Relaxed structures: GaSb

Films of GaSb with (11-20) faces were cut to different thicknesses. Each has the bulk's composition, and bare surfaces. The in-plane lattice was held at the bulk's, and all atoms relaxed.

GaSb (P63mc), relaxed in LDA:
{"group": "P6_3mc", "cell": {"a": 4.262, "c": 7.022}, "sites": [["Ga", "2b", "1/3", "2/3", 0.0004], ["Sb", "2b", "1/3", "2/3", 0.3745]]}

The (11-20) surface of GaSb (P63mc), 6.4 Å film, relaxed in LDA:
12
Lattice="7.0221 0 0 0 7.3816 0 0 0 17.2618" pbc="T T F"
Sb 4.418 1.387 6.265
Sb 0.907 5.995 6.265
Ga 6.86 0.869 6.957
Ga 3.349 6.513 6.957
Ga 3.654 2.296 8.631
Sb 1.003 2.53 8.631
Sb 4.514 4.851 8.631
Ga 0.143 5.086 8.631
Ga 6.86 0.869 10.305
Ga 3.349 6.513 10.305
Sb 4.418 1.387 10.997
Sb 0.907 5.995 10.997

The (11-20) surface of GaSb (P63mc), 8.5 Å film, relaxed in LDA:
16
Lattice="7.0221 0 0 0 7.3816 0 0 0 19.3927" pbc="T T F"
Sb 4.409 1.347 6.263
Sb 0.898 6.034 6.263
Ga 6.819 0.852 7.04
Ga 3.308 6.53 7.04
Ga 3.604 2.38 8.543
Ga 0.093 5.002 8.543
Sb 0.968 2.507 8.66
Sb 4.479 4.874 8.66
Sb 4.479 1.183 10.732
Sb 0.968 6.198 10.732
Ga 0.093 1.311 10.85
Ga 3.604 6.071 10.85
Ga 3.308 2.839 12.353
Ga 6.819 4.542 12.353
Sb 0.898 2.343 13.13
Sb 4.409 5.038 13.13

The (11-20) surface of GaSb (P63mc), 10.7 Å film, relaxed in LDA:
20
Lattice="7.0221 0 0 0 7.3816 0 0 0 21.5236" pbc="T T F"
Sb 4.389 1.361 6.283
Sb 0.878 6.02 6.283
Ga 6.8 0.845 7.029
Ga 3.289 6.537 7.029
Ga 3.586 2.379 8.569
Sb 0.955 2.514 8.628
Sb 4.466 4.868 8.628
Ga 0.075 5.003 8.569
Ga 0.072 1.249 10.762
Sb 4.459 1.226 10.762
Ga 3.583 6.133 10.762
Sb 0.948 6.156 10.762
Sb 0.955 2.514 12.895
Sb 4.466 4.868 12.895
Ga 3.586 2.379 12.955
Ga 0.075 5.003 12.955
Ga 6.8 0.845 14.494
Ga 3.289 6.537 14.494
Sb 4.389 1.361 15.241
Sb 0.878 6.02 15.241

The (11-20) surface of GaSb (P63mc), 12.8 Å film, relaxed in LDA:
24
Lattice="7.0221 0 0 0 7.3816 0 0 0 23.6545" pbc="T T F"
Sb 4.384 1.355 6.277
Sb 0.873 6.026 6.277
Ga 6.794 0.847 7.035
Ga 3.283 6.534 7.035
Ga 3.571 2.391 8.549
Ga 0.06 4.99 8.549
Sb 0.942 2.507 8.649
Sb 4.453 4.874 8.649
Sb 4.446 1.224 10.733
Sb 0.935 6.158 10.733
Ga 0.053 1.244 10.785
Ga 3.564 6.138 10.785
Ga 3.564 2.447 12.87
Sb 0.935 2.467 12.922
Ga 0.053 4.934 12.87
Sb 4.446 4.915 12.922
Sb 4.453 1.183 15.006
Sb 0.942 6.198 15.006
Ga 0.06 1.299 15.105
Ga 3.571 6.082 15.105
Ga 3.283 2.843 16.62
Ga 6.794 4.538 16.62
Sb 0.873 2.335 17.378
Sb 4.384 5.046 17.378
